Relaxed structures: Cs3CoBr5

Biaxial strain was applied to Cs3CoBr5 in the (001) plane. Positive strain is tensile. The atoms and the rest of the lattice relaxed, so that the only stress is the imposed one.

Cs3CoBr5 (I4/mcm), spin-polarized, relaxed in PBE (Quantum ESPRESSO):
{"group": "I4/mcm", "cell": {"a": 9.891, "c": 15.299}, "sites": [["Br", "4c", 0, 0, 0], ["Br", "16l", 0.1379, 0.3621, 0.3433], ["Co", "4b", 0, 0.5, 0.25], ["Cs", "4a", 0, 0, 0.25], ["Cs", "8h", 0.1648, 0.3352, 0]]}

Cs3CoBr5 (I4/mcm), -2% biaxial strain in the (001) plane, spin-polarized, relaxed in PBE (Quantum ESPRESSO):
{"group": "I4/mcm", "cell": {"a": 9.695, "c": 15.596}, "sites": [["Br", "4c", 0, 0, 0], ["Br", "16l", 0.1398, 0.3602, 0.3426], ["Co", "4b", 0, 0.5, 0.25], ["Cs", "4a", 0, 0, 0.25], ["Cs", "8h", 0.1634, 0.3366, 0]]}

Cs3CoBr5 (I4/mcm), -2% biaxial strain in the (001) plane, spin-polarized, relaxed in LDA (CP2K):
{"group": "I4/mcm", "cell": {"a": 9.08, "c": 14.963}, "sites": [["Br", "4c", 0, 0, 0], ["Br", "16l", 0.1471, 0.3529, 0.3427], ["Co", "4b", 0, 0.5, 0.25], ["Cs", "4a", 0, 0, 0.25], ["Cs", "8h", 0.1558, 0.3442, 0]]}

Cs3CoBr5 (I4/mcm), -1% biaxial strain in the (001) plane, spin-polarized, relaxed in PBE (Quantum ESPRESSO):
{"group": "I4/mcm", "cell": {"a": 9.794, "c": 15.447}, "sites": [["Br", "4c", 0, 0, 0], ["Br", "16l", 0.1389, 0.3611, 0.3429], ["Co", "4b", 0, 0.5, 0.25], ["Cs", "4a", 0, 0, 0.25], ["Cs", "8h", 0.1641, 0.3359, 0]]}

Cs3CoBr5 (I4/mcm), -1% biaxial strain in the (001) plane, spin-polarized, relaxed in LDA (CP2K):
{"group": "I4/mcm", "cell": {"a": 9.173, "c": 14.803}, "sites": [["Br", "4c", 0, 0, 0], ["Br", "16l", 0.1463, 0.3537, 0.3428], ["Co", "4b", 0, 0.5, 0.25], ["Cs", "4a", 0, 0, 0.25], ["Cs", "8h", 0.1569, 0.3431, 0]]}

Cs3CoBr5 (I4/mcm), +1% biaxial strain in the (001) plane, spin-polarized, relaxed in PBE (Quantum ESPRESSO):
{"group": "I4/mcm", "cell": {"a": 9.992, "c": 15.144}, "sites": [["Br", "4c", 0, 0, 0], ["Br", "16l", 0.137, 0.363, 0.3437], ["Co", "4b", 0, 0.5, 0.25], ["Cs", "4a", 0, 0, 0.25], ["Cs", "8h", 0.1654, 0.3346, 0]]}

Cs3CoBr5 (I4/mcm), +1% biaxial strain in the (001) plane, spin-polarized, relaxed in LDA (CP2K):
{"group": "I4/mcm", "cell": {"a": 9.358, "c": 14.501}, "sites": [["Br", "4c", 0, 0, 0], ["Br", "16l", 0.1445, 0.3555, 0.3433], ["Co", "4b", 0, 0.5, 0.25], ["Cs", "4a", 0, 0, 0.25], ["Cs", "8h", 0.1588, 0.3412, 0]]}

Cs3CoBr5 (I4/mcm), +2% biaxial strain in the (001) plane, spin-polarized, relaxed in PBE (Quantum ESPRESSO):
{"group": "I4/mcm", "cell": {"a": 10.091, "c": 15.004}, "sites": [["Br", "4c", 0, 0, 0], ["Br", "16l", 0.136, 0.364, 0.3441], ["Co", "4b", 0, 0.5, 0.25], ["Cs", "4a", 0, 0, 0.25], ["Cs", "8h", 0.1659, 0.3341, 0]]}

Cs3CoBr5 (I4/mcm), +2% biaxial strain in the (001) plane, spin-polarized, relaxed in LDA (CP2K):
{"group": "I4/mcm", "cell": {"a": 9.451, "c": 14.363}, "sites": [["Br", "4c", 0, 0, 0], ["Br", "16l", 0.1436, 0.3564, 0.3436], ["Co", "4b", 0, 0.5, 0.25], ["Cs", "4a", 0, 0, 0.25], ["Cs", "8h", 0.1595, 0.3405, 0]]}

Cs3CoBr5 (I4/mcm), +2% biaxial strain in the (001) plane, other dimensions held, spin-polarized, relaxed in PBE (Quantum ESPRESSO):
{"group": "I4/mcm", "cell": {"a": 10.091, "c": 15.3}, "sites": [["Br", "4c", 0, 0, 0], ["Br", "16l", 0.1353, 0.3647, 0.3437], ["Co", "4b", 0, 0.5, 0.25], ["Cs", "4a", 0, 0, 0.25], ["Cs", "8h", 0.1667, 0.3333, 0]]}

Cs3CoBr5 (I4/mcm), +2% biaxial strain in the (001) plane, other dimensions held, spin-polarized, relaxed in LDA (CP2K):
{"group": "I4/mcm", "cell": {"a": 9.451, "c": 14.65}, "sites": [["Br", "4c", 0, 0, 0], ["Br", "16l", 0.1426, 0.3574, 0.3435], ["Co", "4b", 0, 0.5, 0.25], ["Cs", "4a", 0, 0, 0.25], ["Cs", "8h", 0.1606, 0.3394, 0]]}
